Relaxed structures: WSnS4

One point defect at a time was put into WSnS4: Sn vacancy; S-on-W antisite. The perfect cell has 48 atoms. Its lattice was held, and the atoms relaxed.

A neutral Sn vacancy in WSnS4 (P-3m1), 48-atom cell, relaxed in r2SCAN+D3(BJ):
{"group": "P3m1", "cell": {"a": 6.732, "c": 24.629}, "sites": [["S", "1a", 0, 0, 0.3162], ["S", "1a", 0, 0, 0.4378], ["S", "1a", 0, 0, 0.8062], ["S", "1a", 0, 0, 0.9385], ["S", "1b", "1/3", "2/3", 0.0597], ["S", "1b", "1/3", "2/3", 0.1921], ["S", "1b", "1/3", "2/3", 0.5624], ["S", "1b", "1/3", "2/3", 0.6841], ["S", "3d", 0.0002, 0.5001, 0.8064], ["S", "3d", 0.0004, 0.5002, 0.3164], ["S", "3d", 0.3278, 0.1639, 0.0613], ["S", "3d", 0.3333, 0.1667, 0.5624], ["S", "3d", 0.3333, 0.1667, 0.6841], ["S", "3d", 0.3406, 0.1703, 0.1948], ["S", "3d", 0.5001, 0.0002, 0.9387], ["S", "3d", 0.5001, 0.0002, 0.4379], ["Sn", "1b", "1/3", "2/3", 0.873], ["Sn", "3d", 0.3333, 0.1666, 0.8727], ["Sn", "3d", 0.5005, 0.001, 0.1261], ["W", "1a", 0, 0, 0.6232], ["W", "1b", "1/3", "2/3", 0.3772], ["W", "3d", 0.3333, 0.1666, 0.3771], ["W", "3d", 0.5, 0, 0.6232]]}

A neutral Sn vacancy in WSnS4 (P-3m1), 48-atom cell, relaxed in rVV10:
{"group": "P3m1", "cell": {"a": 6.854, "c": 24.519}, "sites": [["S", "1a", 0, 0, 0.3142], ["S", "1a", 0, 0, 0.4379], ["S", "1a", 0, 0, 0.8056], ["S", "1a", 0, 0, 0.9415], ["S", "1b", "1/3", "2/3", 0.0571], ["S", "1b", "1/3", "2/3", 0.1928], ["S", "1b", "1/3", "2/3", 0.5619], ["S", "1b", "1/3", "2/3", 0.6856], ["S", "3d", 0.0003, 0.5001, 0.3143], ["S", "3d", 0.0012, 0.5006, 0.8064], ["S", "3d", 0.3252, 0.1626, 0.0587], ["S", "3d", 0.3304, 0.1652, 0.1945], ["S", "3d", 0.3333, 0.1667, 0.5619], ["S", "3d", 0.3334, 0.1667, 0.6856], ["S", "3d", 0.5001, 0.0001, 0.4379], ["S", "3d", 0.5006, 0.0012, 0.9422], ["Sn", "1b", "1/3", "2/3", 0.8755], ["Sn", "3d", 0.3333, 0.1666, 0.8739], ["Sn", "3d", 0.5006, 0.0012, 0.1253], ["W", "1a", 0, 0, 0.6237], ["W", "1b", "1/3", "2/3", 0.3761], ["W", "3d", 0.3333, 0.1667, 0.376], ["W", "3d", 0.5, 0, 0.6237]]}

A neutral Sn vacancy in WSnS4 (P-3m1), 48-atom cell, relaxed in r2SCAN+rVV10:
{"group": "P3m1", "cell": {"a": 6.737, "c": 24.731}, "sites": [["S", "1a", 0, 0, 0.3163], ["S", "1a", 0, 0, 0.4375], ["S", "1a", 0, 0, 0.8065], ["S", "1a", 0, 0, 0.9384], ["S", "1b", "1/3", "2/3", 0.0598], ["S", "1b", "1/3", "2/3", 0.1918], ["S", "1b", "1/3", "2/3", 0.5625], ["S", "1b", "1/3", "2/3", 0.6839], ["S", "3d", 0.0002, 0.5001, 0.8067], ["S", "3d", 0.0004, 0.5002, 0.3164], ["S", "3d", 0.3276, 0.1638, 0.0615], ["S", "3d", 0.3333, 0.1667, 0.5626], ["S", "3d", 0.3334, 0.1667, 0.6839], ["S", "3d", 0.3414, 0.1707, 0.1948], ["S", "3d", 0.5001, 0.0002, 0.9386], ["S", "3d", 0.5001, 0.0002, 0.4376], ["Sn", "1b", "1/3", "2/3", 0.8731], ["Sn", "3d", 0.3333, 0.1666, 0.8728], ["Sn", "3d", 0.5005, 0.001, 0.1261], ["W", "1a", 0, 0, 0.6232], ["W", "1b", "1/3", "2/3", 0.3771], ["W", "3d", 0.3333, 0.1666, 0.3769], ["W", "3d", 0.5, 0, 0.6232]]}

A neutral S-on-W antisite in WSnS4 (P-3m1), 48-atom cell, spin-polarized, relaxed in r2SCAN+D3(BJ):
{"group": "P3m1", "cell": {"a": 6.732, "c": 24.629}, "sites": [["S", "1a", 0, 0, 0.0602], ["S", "1a", 0, 0, 0.1923], ["S", "1a", 0, 0, 0.3357], ["S", "1a", 0, 0, 0.5636], ["S", "1a", 0, 0, 0.6853], ["S", "1c", "2/3", "1/3", 0.3238], ["S", "1c", "2/3", "1/3", 0.4423], ["S", "1c", "2/3", "1/3", 0.8067], ["S", "1c", "2/3", "1/3", 0.9389], ["S", "3d", 0, 0.5, 0.6852], ["S", "3d", 0.0002, 0.5001, 0.5636], ["S", "3d", 0.001, 0.5005, 0.0598], ["S", "3d", 0.1666, 0.3332, 0.9388], ["S", "3d", 0.1667, 0.3334, 0.8067], ["S", "3d", 0.1715, 0.3431, 0.4411], ["S", "3d", 0.1839, 0.3678, 0.3157], ["S", "3d", 0.5008, 0.0017, 0.192], ["Sn", "1a", 0, 0, 0.8727], ["Sn", "1c", "2/3", "1/3", 0.1252], ["Sn", "3d", 0.1667, 0.3335, 0.1261], ["Sn", "3d", 0.5, 0, 0.8728], ["W", "1c", "2/3", "1/3", 0.6244], ["W", "3d", 0.0128, 0.5064, 0.3835], ["W", "3d", 0.1666, 0.3333, 0.6244]]}

A neutral S-on-W antisite in WSnS4 (P-3m1), 48-atom cell, spin-polarized, relaxed in rVV10 (doubtful):
{"group": "P3m1", "cell": {"a": 6.854, "c": 24.519}, "sites": [["S", "1a", 0, 0, 0.0573], ["S", "1a", 0, 0, 0.1928], ["S", "1a", 0, 0, 0.3334], ["S", "1a", 0, 0, 0.5632], ["S", "1a", 0, 0, 0.6869], ["S", "1c", "2/3", "1/3", 0.3229], ["S", "1c", "2/3", "1/3", 0.4433], ["S", "1c", "2/3", "1/3", 0.806], ["S", "1c", "2/3", "1/3", 0.9416], ["S", "3d", 0, 0.5, 0.5633], ["S", "3d", 0.0001, 0.5001, 0.6869], ["S", "3d", 0.0011, 0.5006, 0.057], ["S", "3d", 0.1663, 0.3326, 0.9413], ["S", "3d", 0.1666, 0.3332, 0.8059], ["S", "3d", 0.1721, 0.3442, 0.4417], ["S", "3d", 0.1855, 0.371, 0.3141], ["S", "3d", 0.5015, 0.003, 0.1926], ["Sn", "1a", 0, 0, 0.8735], ["Sn", "1c", "2/3", "1/3", 0.1238], ["Sn", "3d", 0.1667, 0.3334, 0.1249], ["Sn", "3d", 0.5, 0, 0.8739], ["W", "1c", "2/3", "1/3", 0.6251], ["W", "3d", 0.0122, 0.5061, 0.3835], ["W", "3d", 0.1666, 0.3332, 0.625]]}

A neutral S-on-W antisite in WSnS4 (P-3m1), 48-atom cell, spin-polarized, relaxed in r2SCAN+rVV10:
{"group": "P3m1", "cell": {"a": 6.737, "c": 24.731}, "sites": [["S", "1a", 0, 0, 0.0604], ["S", "1a", 0, 0, 0.1922], ["S", "1a", 0, 0, 0.3359], ["S", "1a", 0, 0, 0.5637], ["S", "1a", 0, 0, 0.685], ["S", "1c", "2/3", "1/3", 0.3241], ["S", "1c", "2/3", "1/3", 0.4422], ["S", "1c", "2/3", "1/3", 0.8069], ["S", "1c", "2/3", "1/3", 0.9387], ["S", "3d", 0, 0.5, 0.6849], ["S", "3d", 0.0002, 0.5001, 0.5637], ["S", "3d", 0.001, 0.5005, 0.06], ["S", "3d", 0.1666, 0.3332, 0.9386], ["S", "3d", 0.1667, 0.3333, 0.8068], ["S", "3d", 0.1715, 0.343, 0.441], ["S", "3d", 0.184, 0.368, 0.3159], ["S", "3d", 0.5008, 0.0017, 0.1918], ["Sn", "1a", 0, 0, 0.8727], ["Sn", "1c", "2/3", "1/3", 0.1252], ["Sn", "3d", 0.1667, 0.3335, 0.1261], ["Sn", "3d", 0.5, 0, 0.8728], ["W", "1c", "2/3", "1/3", 0.6243], ["W", "3d", 0.013, 0.5065, 0.3836], ["W", "3d", 0.1666, 0.3333, 0.6243]]}
